Computed properties of ScZrZnCd (I4/mmm)

This crystal was derived from YZrZn2 (P4/mmm) by replacing 50% of the Zn by Cd in an ordered pattern, then replacing Y by Sc.

Method
Structure relaxed by r2SCAN in a DFT program. Relaxed separately: the hybrid HSE06, PBEsol and the machine-learned potential PET-MAD-S 1.6.

Computing times, on virtual CPUs of a shared AMD EPYC server
Method | k-points | One run
r2SCAN | 8×8×8 | 54 s on 1 CPU
PBEsol | 8×8×8 | 39 s on 1 CPU
r2SCAN+SOC | 8×8×8 | 64 s on 2 CPUs
HSE06 | 7×7×7 | 34 s on 8 CPUs
PET-MAD-S 1.6 | n/a | under 1 s on 1 CPU
One run is the wall time to compute the 8-atom cell from scratch, at fixed geometry with those k-points, plus any analysis of its bands, orbitals and charges, which differs between methods.

HSE06 tends to make a metal's bands too wide and its moments too large, so a GGA is often nearer to measurement. The density of states is a broadened average over interpolated bands, and can be 20% or more from the value at the Fermi level itself.

Structure
The crystal is tetragonal (I4/mmm). Its primitive cell in extended XYZ format, in Å:
8
Lattice="-3.3567 3.3567 0 -3.3567 -3.3567 0 3.3567 0 7.1269" pbc="T T T"
Cd -1.678 -1.678 1.716
Cd -1.678 1.678 5.411
Zn -1.678 1.678 1.761
Zn -1.678 -1.678 5.366
Sc 0 0 0
Sc -3.357 0 0
Zr 0 0 3.563
Zr -3.357 0 3.563

Properties
Property | r2SCAN | HSE06 | PBEsol | PET-MAD-S 1.6
Formation energy (eV/atom) | −0.261 | −0.244 | −0.244 | −0.244
Volume per atom (Å³) | 20.08 | 20.28 | 19.48 | 20.21
Bulk modulus (GPa) | n/a | n/a | 93 | 82
Density of states at E_F (states/eV per atom) | 0.87 | 0.62 | 0.99 | n/a
Shear modulus (GPa) | n/a | n/a | 35 | 27
Debye temperature from elasticity (K) | n/a | n/a | 286 | 253
Highest phonon at Γ (cm⁻¹) | 249 | 246 | 250 | 237

It has no band gap in r2SCAN, and the states at the Fermi level are mainly Zr d and Sc d. It has none in HSE06 either.

Stability
At 0 K, r2SCAN finds no imaginary vibration at the zone centre, though PET-MAD-S 1.6 finds a vibration that is very soft or unstable.